Relaxed structures: VWCN

A uniaxial stress strained VWCN along [1-100]. Positive strain is tensile. The atoms and the rest of the lattice relaxed, so that the only stress is the imposed one.

VWCN (P3m1), -1.6% uniaxial strain along [1-100], relaxed in r2SCAN (VASP):
{"group": "Cm", "cell": {"a": 5.024, "b": 2.95, "c": 10.375, "beta": 90.07}, "sites": [["C", "2a", 0.0011, 0, 0.507], ["C", "2a", 0.1698, 0.5, 0.7433], ["N", "2a", 0.3303, 0, 0.2429], ["N", "2a", 0.4994, 0.5, 0.0085], ["V", "2a", 0.1638, 0.5, 0.127], ["V", "2a", 0.335, 0, 0.6129], ["W", "2a", 0.1662, 0.5, 0.3857], ["W", "2a", 0.3344, 0, 0.8727]]}

VWCN (P3m1), -1.6% uniaxial strain along [1-100], relaxed in PBEsol (VASP):
{"group": "Cm", "cell": {"a": 4.982, "b": 2.927, "c": 10.354, "beta": 90.07}, "sites": [["C", "2a", 0.001, 0, 0.5072], ["C", "2a", 0.1702, 0.5, 0.7429], ["N", "2a", 0.3299, 0, 0.2432], ["N", "2a", 0.4995, 0.5, 0.0084], ["V", "2a", 0.1633, 0.5, 0.1261], ["V", "2a", 0.3353, 0, 0.6133], ["W", "2a", 0.166, 0.5, 0.3851], ["W", "2a", 0.3348, 0, 0.8738]]}

VWCN (P3m1), -0.8% uniaxial strain along [1-100], relaxed in r2SCAN (VASP):
{"group": "Cm", "cell": {"a": 5.065, "b": 2.949, "c": 10.338, "beta": 90.03}, "sites": [["C", "2a", 0.0005, 0, 0.5068], ["C", "2a", 0.1681, 0.5, 0.7438], ["N", "2a", 0.3319, 0, 0.2431], ["N", "2a", 0.4997, 0.5, 0.0086], ["V", "2a", 0.1653, 0.5, 0.1269], ["V", "2a", 0.3341, 0, 0.6124], ["W", "2a", 0.1665, 0.5, 0.3857], ["W", "2a", 0.3338, 0, 0.8727]]}

VWCN (P3m1), -0.8% uniaxial strain along [1-100], relaxed in PBEsol (VASP):
{"group": "Cm", "cell": {"a": 5.022, "b": 2.925, "c": 10.319, "beta": 90.04}, "sites": [["C", "2a", 0.0005, 0, 0.5071], ["C", "2a", 0.1684, 0.5, 0.7433], ["N", "2a", 0.3316, 0, 0.2433], ["N", "2a", 0.4997, 0.5, 0.0085], ["V", "2a", 0.1649, 0.5, 0.1259], ["V", "2a", 0.3343, 0, 0.6129], ["W", "2a", 0.1664, 0.5, 0.3851], ["W", "2a", 0.3341, 0, 0.8738]]}

VWCN (P3m1), +0.8% uniaxial strain along [1-100], relaxed in r2SCAN (VASP):
{"group": "Cm", "cell": {"a": 5.146, "b": 2.947, "c": 10.26, "beta": 90.04}, "sites": [["C", "2a", 0.0006, 0, 0.5066], ["C", "2a", 0.3348, 0, 0.7448], ["N", "2a", 0.1653, 0.5, 0.2434], ["N", "2a", 0.4997, 0.5, 0.0087], ["V", "2a", 0.1675, 0.5, 0.6115], ["V", "2a", 0.3318, 0, 0.1265], ["W", "2a", 0.1671, 0.5, 0.8728], ["W", "2a", 0.3332, 0, 0.3856]]}

VWCN (P3m1), +0.8% uniaxial strain along [1-100], relaxed in PBEsol (VASP):
{"group": "Cm", "cell": {"a": 5.103, "b": 2.921, "c": 10.244, "beta": 90.05}, "sites": [["C", "2a", 0.0006, 0, 0.507], ["C", "2a", 0.335, 0, 0.7441], ["N", "2a", 0.1651, 0.5, 0.2436], ["N", "2a", 0.4997, 0.5, 0.0087], ["V", "2a", 0.1677, 0.5, 0.6121], ["V", "2a", 0.3313, 0, 0.1254], ["W", "2a", 0.1675, 0.5, 0.874], ["W", "2a", 0.3331, 0, 0.3852]]}

VWCN (P3m1), +1.6% uniaxial strain along [1-100], relaxed in r2SCAN (VASP):
{"group": "Cm", "cell": {"a": 5.187, "b": 2.946, "c": 10.217, "beta": 90.09}, "sites": [["C", "2a", 0.0013, 0, 0.5064], ["C", "2a", 0.3362, 0, 0.7454], ["N", "2a", 0.1642, 0.5, 0.2435], ["N", "2a", 0.4992, 0.5, 0.0088], ["V", "2a", 0.1685, 0.5, 0.6111], ["V", "2a", 0.3298, 0, 0.1262], ["W", "2a", 0.1677, 0.5, 0.8729], ["W", "2a", 0.3332, 0, 0.3856]]}

VWCN (P3m1), +1.6% uniaxial strain along [1-100], relaxed in PBEsol (VASP):
{"group": "Cm", "cell": {"a": 5.144, "b": 2.92, "c": 10.204, "beta": 90.09}, "sites": [["C", "2a", 0.0012, 0, 0.5069], ["C", "2a", 0.3366, 0, 0.7445], ["N", "2a", 0.1637, 0.5, 0.2438], ["N", "2a", 0.4994, 0.5, 0.0089], ["V", "2a", 0.1687, 0.5, 0.6117], ["V", "2a", 0.3293, 0, 0.125], ["W", "2a", 0.1682, 0.5, 0.8741], ["W", "2a", 0.3329, 0, 0.3851]]}

VWCN (P3m1), +1.6% uniaxial strain along [1-100], other dimensions held, relaxed in r2SCAN (VASP):
{"group": "Cm", "cell": {"a": 5.187, "b": 2.948, "c": 10.299, "beta": 90.0}, "sites": [["C", "2a", 0.0012, 0, 0.5063], ["C", "2a", 0.3359, 0, 0.7452], ["N", "2a", 0.1643, 0.5, 0.2436], ["N", "2a", 0.4994, 0.5, 0.0085], ["V", "2a", 0.1682, 0.5, 0.6113], ["V", "2a", 0.3306, 0, 0.1267], ["W", "2a", 0.167, 0.5, 0.8725], ["W", "2a", 0.3334, 0, 0.3858]]}

VWCN (P3m1), +1.6% uniaxial strain along [1-100], other dimensions held, relaxed in PBEsol (VASP):
{"group": "Cm", "cell": {"a": 5.144, "b": 2.923, "c": 10.282, "beta": 90.0}, "sites": [["C", "2a", 0.0011, 0, 0.5067], ["C", "2a", 0.3363, 0, 0.7444], ["N", "2a", 0.164, 0.5, 0.2438], ["N", "2a", 0.4994, 0.5, 0.0085], ["V", "2a", 0.1684, 0.5, 0.6119], ["V", "2a", 0.33, 0, 0.1255], ["W", "2a", 0.1675, 0.5, 0.8737], ["W", "2a", 0.3332, 0, 0.3854]]}
